Relaxed structures: Ti6CSb2

In Ti6CSb2, one C atom in 6 was replaced by B, Si or Cl. All runs used one cell of 54 atoms, in which the atoms and the lattice relaxed.

Ti6CSb2 (P-62m), relaxed in PBEsol:
{"group": "P-62m", "cell": {"a": 6.968, "c": 3.368}, "sites": [["C", "1b", 0, 0, 0.5], ["Sb", "2c", "1/3", "2/3", 0], ["Ti", "3f", 0, 0.2235, 0], ["Ti", "3g", 0, 0.6358, 0.5]]}

Ti6CSb2 (P-62m), relaxed in r2SCAN+D3(BJ):
{"group": "P-62m", "cell": {"a": 6.942, "c": 3.413}, "sites": [["C", "1a", 0, 0, 0], ["Sb", "2d", "1/3", "2/3", 0.5], ["Ti", "3f", 0, 0.6305, 0], ["Ti", "3g", 0, 0.2232, 0.5]]}

Ti6CSb2 (started in P-62m), relaxed in HSE06:
{"group": "P31m", "cell": {"a": 6.926, "c": 3.442}, "sites": [["C", "1a", 0, 0, 0.0001], ["Sb", "2b", "1/3", "2/3", 0.4999], ["Ti", "3c", 0, 0.371, 0.9999], ["Ti", "3c", 0, 0.7777, 0.5001]]}

B substituting for C in Ti6CSb2 (P-62m), 1 in 6, relaxed in r2SCAN:
{"group": "R3m", "cell": {"a": 12.084, "c": 20.799}, "sites": [["B", "3a", 0, 0, 0.0001], ["C", "3a", 0, 0, 0.1684], ["C", "3a", 0, 0, 0.3337], ["C", "3a", 0, 0, 0.4999], ["C", "3a", 0, 0, 0.6662], ["C", "3a", 0, 0, 0.8317], ["Sb", "18c", 0, 0.3331, 0.4166], ["Sb", "18c", 0.0001, 0.3336, 0.2501], ["Ti", "9b", 0.0844, 0.5422, 0.6667], ["Ti", "9b", 0.0852, 0.5426, 0.8342], ["Ti", "9b", 0.0854, 0.5427, 0.4993], ["Ti", "9b", 0.0866, 0.5433, 0.0001], ["Ti", "9b", 0.0866, 0.5433, 0.3332], ["Ti", "9b", 0.0869, 0.5435, 0.1665], ["Ti", "9b", 0.1481, 0.074, 0.5832], ["Ti", "9b", 0.1482, 0.0741, 0.749], ["Ti", "9b", 0.1482, 0.0741, 0.4167], ["Ti", "9b", 0.1482, 0.0741, 0.9138], ["Ti", "9b", 0.1483, 0.0742, 0.0863], ["Ti", "9b", 0.1484, 0.0742, 0.251]]}

B substituting for C in Ti6CSb2 (P-62m), 1 in 6, relaxed in PBEsol:
{"group": "R3m", "cell": {"a": 12.045, "c": 20.396}, "sites": [["B", "3a", 0, 0, 0], ["C", "3a", 0, 0, 0.1682], ["C", "3a", 0, 0, 0.3337], ["C", "3a", 0, 0, 0.5], ["C", "3a", 0, 0, 0.6662], ["C", "3a", 0, 0, 0.8318], ["Sb", "18c", 0.0001, 0.3332, 0.5834], ["Sb", "18c", 0.0001, 0.3331, 0.4166], ["Ti", "9b", 0.0866, 0.5433, 0.6667], ["Ti", "9b", 0.0881, 0.544, 0.8341], ["Ti", "9b", 0.0882, 0.5441, 0.4993], ["Ti", "9b", 0.0893, 0.5446, 0.3332], ["Ti", "9b", 0.0894, 0.5447, 0.0001], ["Ti", "9b", 0.0898, 0.5449, 0.1666], ["Ti", "9b", 0.1486, 0.0743, 0.5832], ["Ti", "9b", 0.1486, 0.0743, 0.4167], ["Ti", "9b", 0.1487, 0.0743, 0.749], ["Ti", "9b", 0.1489, 0.0744, 0.2509], ["Ti", "9b", 0.149, 0.0745, 0.9138], ["Ti", "9b", 0.1492, 0.0746, 0.0862]]}

B substituting for C in Ti6CSb2 (P-62m), 1 in 6, relaxed in HSE06:
{"group": "R3m", "cell": {"a": 11.993, "c": 20.776}, "sites": [["B", "3a", 0, 0, 0.0001], ["C", "3a", 0, 0, 0.1684], ["C", "3a", 0, 0, 0.3337], ["C", "3a", 0, 0, 0.5], ["C", "3a", 0, 0, 0.6662], ["C", "3a", 0, 0, 0.8316], ["Sb", "18c", 0, 0.3331, 0.4166], ["Sb", "18c", 0.0001, 0.3337, 0.2501], ["Ti", "9b", 0.0829, 0.5415, 0.6667], ["Ti", "9b", 0.0837, 0.5418, 0.8342], ["Ti", "9b", 0.084, 0.542, 0.4993], ["Ti", "9b", 0.0852, 0.5426, 0.3332], ["Ti", "9b", 0.0853, 0.5426, 0.0001], ["Ti", "9b", 0.0855, 0.5427, 0.1665], ["Ti", "9b", 0.148, 0.074, 0.5832], ["Ti", "9b", 0.148, 0.074, 0.9138], ["Ti", "9b", 0.1481, 0.0741, 0.0864], ["Ti", "9b", 0.1482, 0.0741, 0.749], ["Ti", "9b", 0.1482, 0.0741, 0.4167], ["Ti", "9b", 0.1485, 0.0742, 0.251]]}

Si substituting for C in Ti6CSb2 (P-62m), 1 in 6, relaxed in r2SCAN:
{"group": "R3m", "cell": {"a": 12.084, "c": 21.043}, "sites": [["C", "3a", 0, 0, 0.1727], ["C", "3a", 0, 0, 0.3344], ["C", "3a", 0, 0, 0.5], ["C", "3a", 0, 0, 0.6653], ["C", "3a", 0, 0, 0.8272], ["Sb", "18c", 0.0001, 0.3344, 0.2503], ["Sb", "18c", 0.001, 0.3339, 0.0831], ["Si", "3a", 0, 0, 0.0001], ["Ti", "9b", 0.0781, 0.5391, 0.6666], ["Ti", "9b", 0.0821, 0.5411, 0.4978], ["Ti", "9b", 0.0825, 0.5412, 0.8361], ["Ti", "9b", 0.0859, 0.543, 0.3331], ["Ti", "9b", 0.0864, 0.5432, 0.0003], ["Ti", "9b", 0.0866, 0.5433, 0.1662], ["Ti", "9b", 0.1476, 0.0738, 0.5829], ["Ti", "9b", 0.1478, 0.0739, 0.4168], ["Ti", "9b", 0.1484, 0.0742, 0.7468], ["Ti", "9b", 0.1493, 0.0746, 0.2531], ["Ti", "9b", 0.1508, 0.0754, 0.9059], ["Ti", "9b", 0.1513, 0.0756, 0.0943]]}

Si substituting for C in Ti6CSb2 (P-62m), 1 in 6, relaxed in PBEsol:
{"group": "R3m", "cell": {"a": 12.019, "c": 20.738}, "sites": [["C", "3a", 0, 0, 0.1723], ["C", "3a", 0, 0, 0.3345], ["C", "3a", 0, 0, 0.5001], ["C", "3a", 0, 0, 0.6653], ["C", "3a", 0, 0, 0.8275], ["Sb", "18c", 0.0002, 0.3342, 0.2502], ["Sb", "18c", 0.001, 0.3342, 0.0832], ["Si", "3a", 0, 0, 0.0001], ["Ti", "9b", 0.0786, 0.5393, 0.6666], ["Ti", "9b", 0.0842, 0.5421, 0.4978], ["Ti", "9b", 0.0846, 0.5423, 0.836], ["Ti", "9b", 0.0871, 0.5436, 0.3331], ["Ti", "9b", 0.0881, 0.544, 0.0004], ["Ti", "9b", 0.0885, 0.5443, 0.1664], ["Ti", "9b", 0.1478, 0.0739, 0.5829], ["Ti", "9b", 0.148, 0.074, 0.4169], ["Ti", "9b", 0.1486, 0.0743, 0.7468], ["Ti", "9b", 0.1493, 0.0746, 0.2531], ["Ti", "9b", 0.1517, 0.0759, 0.9058], ["Ti", "9b", 0.1521, 0.0761, 0.0942]]}

Si substituting for C in Ti6CSb2 (P-62m), 1 in 6, relaxed in HSE06:
{"group": "R3m", "cell": {"a": 12.005, "c": 20.961}, "sites": [["C", "3a", 0, 0, 0.1727], ["C", "3a", 0, 0, 0.3342], ["C", "3a", 0, 0, 0.5001], ["C", "3a", 0, 0, 0.6652], ["C", "3a", 0, 0, 0.8269], ["Sb", "18c", 0.0011, 0.3339, 0.0832], ["Sb", "18c", 0.0012, 0.3334, 0.5837], ["Si", "3a", 0, 0, 0.0001], ["Ti", "9b", 0.0773, 0.5387, 0.6667], ["Ti", "9b", 0.0807, 0.5404, 0.4978], ["Ti", "9b", 0.0812, 0.5406, 0.8363], ["Ti", "9b", 0.0839, 0.5419, 0.3332], ["Ti", "9b", 0.0851, 0.5425, 0.0004], ["Ti", "9b", 0.0852, 0.5426, 0.1663], ["Ti", "9b", 0.1478, 0.0739, 0.5829], ["Ti", "9b", 0.148, 0.074, 0.4167], ["Ti", "9b", 0.1486, 0.0743, 0.7465], ["Ti", "9b", 0.1495, 0.0748, 0.2531], ["Ti", "9b", 0.1506, 0.0753, 0.9058], ["Ti", "9b", 0.1513, 0.0756, 0.0941]]}

Cl substituting for C in Ti6CSb2 (P-62m), 1 in 6, relaxed in r2SCAN:
{"group": "R3m", "cell": {"a": 12.141, "c": 20.72}, "sites": [["C", "3a", 0, 0, 0.1688], ["C", "3a", 0, 0, 0.3334], ["C", "3a", 0, 0, 0.5001], ["C", "3a", 0, 0, 0.6663], ["C", "3a", 0, 0, 0.8311], ["Cl", "3a", 0, 0, 0.0001], ["Sb", "18c", 0.0003, 0.3343, 0.0833], ["Sb", "18c", 0.001, 0.3339, 0.25], ["Ti", "9b", 0.0815, 0.5407, 0.6666], ["Ti", "9b", 0.0879, 0.544, 0.4992], ["Ti", "9b", 0.0882, 0.5441, 0.8342], ["Ti", "9b", 0.089, 0.5445, 0.3334], ["Ti", "9b", 0.089, 0.5445, 0.1667], ["Ti", "9b", 0.0894, 0.5447, 0.0002], ["Ti", "9b", 0.1476, 0.0738, 0.5832], ["Ti", "9b", 0.148, 0.074, 0.4166], ["Ti", "9b", 0.1481, 0.0741, 0.7489], ["Ti", "9b", 0.1488, 0.0744, 0.251], ["Ti", "9b", 0.1544, 0.0772, 0.9096], ["Ti", "9b", 0.1547, 0.0773, 0.0904]]}

Cl substituting for C in Ti6CSb2 (P-62m), 1 in 6, relaxed in PBEsol:
{"group": "R3m", "cell": {"a": 12.117, "c": 20.23}, "sites": [["C", "3a", 0, 0, 0.1671], ["C", "3a", 0, 0, 0.3332], ["C", "3a", 0, 0, 0.5], ["C", "3a", 0, 0, 0.6667], ["C", "3a", 0, 0, 0.8329], ["Cl", "3a", 0, 0, 0], ["Sb", "18c", 0.0014, 0.3334, 0.4167], ["Sb", "18c", 0.0016, 0.3337, 0.2499], ["Ti", "9b", 0.084, 0.542, 0.6666], ["Ti", "9b", 0.0903, 0.5452, 0.4998], ["Ti", "9b", 0.0909, 0.5454, 0.8334], ["Ti", "9b", 0.0918, 0.5459, 0.1669], ["Ti", "9b", 0.092, 0.546, 0.0001], ["Ti", "9b", 0.0925, 0.5463, 0.3334], ["Ti", "9b", 0.1481, 0.074, 0.5832], ["Ti", "9b", 0.1484, 0.0742, 0.7497], ["Ti", "9b", 0.1487, 0.0744, 0.4167], ["Ti", "9b", 0.149, 0.0745, 0.2502], ["Ti", "9b", 0.1555, 0.0778, 0.0881], ["Ti", "9b", 0.1556, 0.0778, 0.912]]}

Cl substituting for C in Ti6CSb2 (P-62m), 1 in 6, relaxed in r2SCAN+D3(BJ):
{"group": "R3m", "cell": {"a": 12.067, "c": 20.545}, "sites": [["C", "3a", 0, 0, 0.1685], ["C", "3a", 0, 0, 0.3334], ["C", "3a", 0, 0, 0.5], ["C", "3a", 0, 0, 0.6664], ["C", "3a", 0, 0, 0.8316], ["Cl", "3a", 0, 0, 0.0001], ["Sb", "18c", 0.0002, 0.3343, 0.0833], ["Sb", "18c", 0.001, 0.3337, 0.25], ["Ti", "9b", 0.0816, 0.5408, 0.6666], ["Ti", "9b", 0.0874, 0.5437, 0.4994], ["Ti", "9b", 0.0876, 0.5438, 0.834], ["Ti", "9b", 0.0881, 0.5441, 0.1667], ["Ti", "9b", 0.0885, 0.5442, 0.3333], ["Ti", "9b", 0.0885, 0.5442, 0.0002], ["Ti", "9b", 0.148, 0.074, 0.5831], ["Ti", "9b", 0.1485, 0.0742, 0.7491], ["Ti", "9b", 0.1485, 0.0743, 0.4166], ["Ti", "9b", 0.1491, 0.0746, 0.2509], ["Ti", "9b", 0.155, 0.0775, 0.9104], ["Ti", "9b", 0.155, 0.0775, 0.0898]]}

Cl substituting for C in Ti6CSb2 (P-62m), 1 in 6, relaxed in HSE06:
{"group": "R3m", "cell": {"a": 12.075, "c": 20.629}, "sites": [["C", "3a", 0, 0, 0.1684], ["C", "3a", 0, 0, 0.3334], ["C", "3a", 0, 0, 0.5003], ["C", "3a", 0, 0, 0.6663], ["C", "3a", 0, 0, 0.8313], ["Cl", "3a", 0, 0, 0.0001], ["Sb", "18c", 0.0002, 0.3342, 0.0834], ["Sb", "18c", 0.0008, 0.3338, 0.25], ["Ti", "9b", 0.0827, 0.5413, 0.6666], ["Ti", "9b", 0.0888, 0.5444, 0.834], ["Ti", "9b", 0.0891, 0.5445, 0.4993], ["Ti", "9b", 0.0892, 0.5446, 0.3333], ["Ti", "9b", 0.0895, 0.5448, 0.1667], ["Ti", "9b", 0.0898, 0.5449, 0.0002], ["Ti", "9b", 0.1476, 0.0738, 0.5834], ["Ti", "9b", 0.1479, 0.074, 0.4167], ["Ti", "9b", 0.1479, 0.074, 0.7488], ["Ti", "9b", 0.1485, 0.0742, 0.2509], ["Ti", "9b", 0.1546, 0.0773, 0.9099], ["Ti", "9b", 0.1549, 0.0775, 0.09]]}
